Relaxed structures: Ca3SiO

In Ca3SiO, one Ca atom in 18 (10-fold site) was replaced by Pd or Ir. All runs used one cell of 30 atoms, in which the atoms and the lattice relaxed.

Pd substituting for Ca (10-fold site) in Ca3SiO (Imma), 1 in 18, relaxed in r2SCAN:
30
Lattice="-0.0481 0 -6.6617 0 9.4464 0 9.8843 -4.7232 -3.2592" pbc="T T T"
O 9.831 4.701 -9.897
Ca 8.256 4.698 -8.194
Ca 8.518 -0.003 -8.115
Ca 6.453 -2.411 -6.777
Si 3.337 2.207 -6.709
Si 3.24 7.082 -6.666
O 6.591 -0.053 -6.633
O 6.524 4.67 -6.595
Si 9.778 -2.517 -6.519
Ca 6.662 2.312 -6.451
Ca 0.22 2.405 -6.446
Ca 4.597 4.72 -5.113
Ca 1.615 -0.246 -4.984
Ca 4.859 -0.025 -5.034
Pd 1.615 6.255 -4.984
Ca 8.114 -0.319 -4.836
Ca 8.113 4.878 -4.832
Ca 9.713 2.293 -3.478
Ca 3.01 2.405 -3.523
O 9.769 -0.085 -3.397
O 3.284 -0.022 -3.331
Si 6.63 2.298 -3.324
Si -0.01 7.082 -3.303
Si 6.533 -2.425 -3.242
O 3.395 4.638 -3.169
Ca 3.45 7.016 -3.088
Ca 1.639 0.021 -1.654
Ca 5.05 0.155 -1.734
Ca 5.049 4.405 -1.73
Ca 1.639 4.714 -1.654

Pd substituting for Ca (10-fold site) in Ca3SiO (Imma), 1 in 18, relaxed in PBEsol:
30
Lattice="-0.0396 0 -6.6038 0 9.3656 0 9.8054 -4.6828 -3.2429" pbc="T T T"
O 9.761 4.663 -9.823
Ca 8.454 -0.001 -8.055
Ca 8.196 4.66 -8.131
Ca 6.401 -2.389 -6.728
Si 3.321 2.188 -6.662
O 6.541 -0.051 -6.585
Si 3.215 7.016 -6.61
Si 9.7 -2.495 -6.467
O 6.48 4.631 -6.544
Ca 6.62 2.293 -6.401
Ca 0.236 2.386 -6.381
Ca 4.567 4.682 -5.074
Ca 4.825 -0.022 -4.998
Ca 1.608 -0.26 -4.943
Pd 1.608 6.158 -4.943
Ca 8.056 -0.315 -4.807
Ca 8.05 4.842 -4.797
Ca 9.632 2.278 -3.46
Ca 2.979 2.386 -3.505
O 9.696 -0.083 -3.373
O 3.26 -0.02 -3.306
Si 6.576 2.281 -3.301
Si 0 7.016 -3.276
Si 6.484 -2.402 -3.225
O 3.365 4.6 -3.153
Ca 3.428 6.961 -3.065
Ca 5.01 0.16 -1.728
Ca 5.005 4.367 -1.718
Ca 1.628 0.024 -1.641
Ca 1.628 4.683 -1.641

Pd substituting for Ca (10-fold site) in Ca3SiO (Imma), 1 in 18, relaxed in r2SCAN+rVV10:
30
Lattice="-0.0475 0 -6.6374 0 9.4096 0 9.8522 -4.7048 -3.248" pbc="T T T"
O 9.801 4.682 -9.861
Ca 8.227 4.684 -8.165
Ca 8.484 -0.006 -8.088
Ca 6.433 -2.401 -6.743
Si 3.326 2.202 -6.688
O 6.569 -0.051 -6.61
O 6.504 4.654 -6.57
Si 3.23 7.053 -6.639
Si 9.747 -2.503 -6.492
Ca 6.64 2.304 -6.438
Ca 0.222 2.396 -6.421
Ca 4.589 4.699 -5.092
Ca 1.61 -0.252 -4.966
Ca 4.846 -0.021 -5.016
Pd 1.61 6.19 -4.966
Ca 8.092 -0.307 -4.823
Ca 8.089 4.854 -4.815
Ca 9.685 2.286 -3.459
Ca 2.999 2.396 -3.511
O 9.741 -0.08 -3.38
O 3.272 -0.023 -3.32
Si 6.606 2.292 -3.314
Si -0.009 7.053 -3.293
Si 6.515 -2.413 -3.229
O 3.379 4.625 -3.163
Ca 3.435 6.991 -3.084
Ca 5.031 0.149 -1.728
Ca 5.029 4.397 -1.72
Ca 1.634 0.021 -1.648
Ca 1.634 4.699 -1.648

Ir substituting for Ca (10-fold site) in Ca3SiO (Imma), 1 in 18, spin-polarized, relaxed in r2SCAN:
30
Lattice="0.0634 0 -6.5768 0 9.3629 0 9.8678 -4.6814 -3.3831" pbc="T T T"
Ca 8.337 4.743 -8.212
Ca 8.534 -0.045 -8.072
Ca 6.446 -2.339 -6.745
Si 3.403 2.265 -6.725
O 6.597 4.674 -6.663
Si 9.839 -2.417 -6.555
O 6.645 -0.007 -6.617
O 0.07 0.024 -6.54
Ca 6.796 2.343 -6.535
O 0.137 4.71 -6.486
Si 3.213 6.908 -6.546
Ca 0.387 2.413 -6.318
Ca 4.708 4.636 -5.208
Ca 4.904 0.061 -5.068
Ca 1.687 -0.255 -4.948
Ir 1.687 4.953 -4.948
Ca 8.167 -0.192 -4.817
Ca 8.107 4.908 -4.842
Ca 2.987 2.413 -3.578
O 3.304 0.024 -3.357
Ca 9.831 2.31 -3.392
Si 6.643 2.361 -3.396
O 3.237 4.71 -3.411
Si 0.161 6.908 -3.35
Si 6.535 -2.32 -3.307
Ca 3.347 6.992 -3.311
Ca 5.072 0.227 -1.861
Ca 5.011 4.49 -1.886
Ca 1.655 0.009 -1.66
Ca 1.655 4.714 -1.66

Ir substituting for Ca (10-fold site) in Ca3SiO (Imma), 1 in 18, spin-polarized, relaxed in PBEsol (doubtful):
30
Lattice="0.0673 0 -6.5201 0 9.2866 0 9.7867 -4.6433 -3.3605" pbc="T T T"
Ca 8.273 4.717 -8.145
Ca 8.46 -0.058 -8.017
Ca 6.366 -2.32 -6.695
Si 3.385 2.235 -6.676
O 6.595 -0.008 -6.564
O 6.544 4.635 -6.61
Si 9.753 -2.409 -6.498
O 0.071 0.03 -6.487
Ca 6.772 2.324 -6.48
Si 3.153 6.814 -6.455
O 0.148 4.678 -6.423
Ca 0.413 2.398 -6.245
Ca 4.678 4.586 -5.157
Ca 4.865 0.074 -5.029
Ca 1.676 -0.273 -4.907
Ir 1.676 4.956 -4.907
Ca 8.11 -0.21 -4.786
Ca 8.039 4.894 -4.802
Ca 2.939 2.398 -3.568
Si 6.596 2.348 -3.378
Ca 9.729 2.299 -3.391
O 3.204 4.678 -3.391
Si 0.199 6.814 -3.359
Si 6.475 -2.296 -3.276
O 3.281 0.03 -3.326
Ca 3.342 6.942 -3.263
Ca 5.032 0.251 -1.852
Ca 4.961 4.433 -1.868
Ca 1.642 0.012 -1.647
Ca 1.642 4.674 -1.647

Ir substituting for Ca (10-fold site) in Ca3SiO (Imma), 1 in 18, spin-polarized, relaxed in r2SCAN+rVV10:
30
Lattice="0.0628 0 -6.5547 0 9.3311 0 9.8362 -4.6655 -3.3711" pbc="T T T"
Ca 8.306 4.719 -8.189
Ca 8.5 -0.038 -8.05
Ca 6.436 -2.33 -6.718
Si 3.386 2.265 -6.696
O 6.623 -0.006 -6.595
O 6.575 4.659 -6.64
Si 9.813 -2.401 -6.539
O 0.069 0.022 -6.521
Ca 6.763 2.335 -6.517
O 0.136 4.691 -6.466
Si 3.213 6.896 -6.535
Ca 0.37 2.401 -6.302
Ca 4.698 4.627 -5.185
Ca 4.893 0.054 -5.045
Ca 1.681 -0.241 -4.932
Ir 1.681 4.913 -4.932
Ca 8.145 -0.18 -4.805
Ca 8.085 4.878 -4.833
Ca 2.993 2.401 -3.561
Ca 9.811 2.302 -3.376
Si 6.619 2.351 -3.38
O 3.226 4.691 -3.398
Si 6.517 -2.314 -3.3
O 3.293 0.022 -3.342
Si 0.15 6.896 -3.329
Ca 3.325 6.968 -3.304
Ca 4.991 4.486 -1.875
Ca 5.051 0.212 -1.847
Ca 1.65 0.011 -1.654
Ca 1.65 4.692 -1.654
